Relaxed structures: Nb3Sn2

In Nb3Sn2, every Sn atom was replaced by Si or Ga. Each began in the structure of Nb3Sn2, and the atoms and the lattice relaxed within its symmetry.

Nb3Ga2 (P4/mbm), relaxed in r2SCAN (VASP):
{"group": "P4/mbm", "cell": {"a": 6.901, "c": 3.508}, "sites": [["Ga", "4g", 0.1255, 0.3745, 0], ["Nb", "2a", 0, 0, 0], ["Nb", "4h", 0.1757, 0.6757, 0.5]]}

Nb3Ga2 (P4/mbm), held on the lattice of Nb3Sn2, relaxed in r2SCAN (VASP):
{"group": "P4/mbm", "cell": {"a": 7.314, "c": 3.704}, "sites": [["Ga", "4g", 0.1265, 0.3735, 0], ["Nb", "2a", 0, 0, 0], ["Nb", "4h", 0.1758, 0.6758, 0.5]]}

Nb3Ga2 (P4/mbm), held on the lattice of Nb3Sn2, relaxed in PBEsol (VASP):
{"group": "P4/mbm", "cell": {"a": 7.291, "c": 3.64}, "sites": [["Ga", "4g", 0.1268, 0.3732, 0], ["Nb", "2a", 0, 0, 0], ["Nb", "4h", 0.1755, 0.6755, 0.5]]}
